Relaxed structures: TiTaNi4

One point defect at a time was put into TiTaNi4: Ti vacancy; Ni-on-Ta antisite. The perfect cell has 24 atoms. Its lattice was held, and the atoms relaxed.

TiTaNi4 (F-43m), spin-polarized, relaxed in PBE (Quantum ESPRESSO):
{"group": "F-43m", "cell": {"a": 6.737}, "sites": [["Ni", "16e", 0.1248, 0.1248, 0.3752], ["Ta", "4a", 0, 0, 0], ["Ti", "4d", 0.25, 0.25, 0.75]]}

A neutral Ti vacancy in TiTaNi4 (F-43m), 24-atom cell, spin-polarized, relaxed in PBE (Quantum ESPRESSO):
{"group": "P-43m", "cell": {"a": 6.737}, "sites": [["Ni", "4e", 0.1232, 0.1232, 0.1232], ["Ni", "12i", 0.1206, 0.3717, 0.3717], ["Ta", "4e", 0.2779, 0.2779, 0.7221], ["Ti", "3d", 0, 0, 0.5]]}

A neutral Ni-on-Ta antisite in TiTaNi4 (F-43m), 24-atom cell, spin-polarized, relaxed in PBE (Quantum ESPRESSO):
{"group": "P-43m", "cell": {"a": 6.737}, "sites": [["Ni", "1a", 0, 0, 0], ["Ni", "4e", 0.3768, 0.3768, 0.3768], ["Ni", "12i", 0.1284, 0.1284, 0.3802], ["Ta", "3c", 0, 0.5, 0.5], ["Ti", "4e", 0.2242, 0.2242, 0.7758]]}
